Computed properties of GaAlBi2 (Ama2)

GaAlBi2 was modelled from GaAlBi2 (I-42d) by rearranging the Al and Ga atoms into a pattern of space group Ama2.

Structure relaxed by PBEsol in the program VASP. Relaxed separately: the machine-learned potential MACE-MPA-0.

Computing times, on virtual CPUs of a shared Intel Xeon server
Method | k-points | One run
PBEsol (VASP) | 4×4×3 | 3.1 min on 4 CPUs
HSE06 (VASP) | 2×2×2 | 6.2 min on 16 CPUs
MACE-MPA-0 | n/a | under 1 s on 1 CPU
One run is the wall time to compute the 16-atom cell from scratch, at fixed geometry with those k-points, plus any analysis of its bands, orbitals and charges, which differs between methods.

Optical values are for the mean permittivity over polarisations, from direct transitions, broadened by 0.1 eV or more, and lack excitons, local fields and phonons. They have a k-mesh of their own (6×6×4), which can leave them a few per cent off. In tests on known crystals, the index and extinction at 193 nm were typically 0.1 off, and at times 0.6.

The crystal is orthorhombic (Ama2). Its primitive cell in POSCAR format:
GaAlBi2
1.0
-3.1757 -3.1757 -6.3178
-3.1757 -3.1757 6.3178
-6.3565 6.3565 0
Al Ga Bi
4 4 8
Direct
0.4988 0.999 0.75
0.001 0.5012 0.25
0.5003 0.4997 0
0.5003 0.4997 0.5
0.9997 0.0003 0.5
0.5 0.9997 0.25
0.0003 0.5 0.75
0.9997 0.0003 0
0.3743 0.1243 0.001
0.8757 0.6257 0.501
0.3742 0.6236 0.75
0.8742 0.1249 0.25
0.8757 0.6257 0.999
0.3743 0.1243 0.499
0.3764 0.6258 0.25
0.8751 0.1258 0.75

At 0 K, MACE-MPA-0 finds no imaginary vibration in a supercell of 64 atoms. In PBEsol it is unstable against its elements.

Formation energy (eV/atom): PBEsol gives 0.087, MACE-MPA-0 gives 0.037
Volume per atom (Å³): PBEsol gives 31.88, MACE-MPA-0 gives 32.82
Reflectance at 589 nm (%): PBEsol gives 40.2
Refractive index at 589 nm: PBEsol gives 3.57
Extinction coefficient at 193 nm: PBEsol gives 2.00
Bulk modulus (GPa): MACE-MPA-0 gives 46

It has no band gap in PBEsol.